Relaxed structures: NaLiNb2O6

One point defect at a time was put into NaLiNb2O6: Li vacancy; Na-on-Li antisite. The perfect cell has 40 atoms. Its lattice was held, and the atoms relaxed.

A neutral Li vacancy in NaLiNb2O6 (R3), 40-atom cell, spin-polarized, relaxed in PBEsol (VASP):
{"group": "R3", "cell": {"a": 10.674, "c": 13.8}, "sites": [["Li", "9b", 0.167, 0.8311, 0.5481], ["Na", "3a", 0, 0, 0.7416], ["Na", "9b", 0.0004, 0.5004, 0.7393], ["Nb", "3a", 0, 0, 0.5025], ["Nb", "3a", 0, 0, 0.9992], ["Nb", "9b", 0.1669, 0.832, 0.3333], ["Nb", "9b", 0.1681, 0.3365, 0.837], ["O", "9b", 0.0313, 0.8649, 0.9302], ["O", "9b", 0.0329, 0.3656, 0.9317], ["O", "9b", 0.0486, 0.1722, 0.4348], ["O", "9b", 0.049, 0.6721, 0.4357], ["O", "9b", 0.1242, 0.4518, 0.4358], ["O", "9b", 0.1251, 0.6718, 0.9348], ["O", "9b", 0.1628, 0.1331, 0.5997], ["O", "9b", 0.1661, 0.0471, 0.0958]]}
